Relaxed structures: GeP

In a sheet of GeP, every Ge atom was replaced by Si or Pb. Each began in the structure of GeP, and the atoms and the in-plane lattice relaxed within its symmetry.

A sheet of SiP, relaxed in PBEsol (VASP):
12
Lattice="10.278 -0.0386 0 -0.5958 3.4872 0 0 0 17.7413" pbc="T T F"
P 7.668 1.31 6.505
P 0.779 0.133 7.248
P 4.262 2.523 7.171
Si 6.449 2.896 7.576
Si 9.473 1.618 7.824
Si 4.218 0.721 8.567
Si 1.99 0.34 9.174
Si 6.417 2.891 9.917
Si 9.441 1.613 10.165
P 5.429 0.928 10.494
P 1.35 2.025 10.57
P 8.222 3.199 11.236

A sheet of PbP, relaxed in PBEsol (VASP):
12
Lattice="12.1606 0.0165 0 -0.6842 4.0051 0 0 0 18.5307" pbc="T T F"
P 9.134 1.56 6.324
P 5.167 2.944 7.246
P 0.926 0.158 7.362
Pb 7.716 3.379 7.604
Pb 11.186 1.911 7.926
Pb 5.095 0.87 8.886
Pb 2.256 0.385 9.645
Pb 7.642 3.367 10.605
Pb 11.112 1.898 10.927
P 6.425 1.098 11.169
P 1.501 2.317 11.285
P 9.694 3.717 12.206

A sheet of SiP, held on the lattice of GeP, relaxed in PBEsol (VASP):
12
Lattice="10.6808 -0.0211 0 -0.6128 3.5869 0 0 0 17.9564" pbc="T T F"
P 7.941 1.357 6.695
P 4.48 2.611 7.349
P 0.743 0.127 7.351
Si 6.693 2.989 7.723
Si 9.844 1.682 7.911
Si 4.394 0.751 8.715
Si 2.059 0.352 9.241
Si 6.677 2.987 10.046
Si 9.828 1.679 10.233
P 5.711 0.976 10.605
P 1.361 2.078 10.607
P 8.581 3.312 11.261
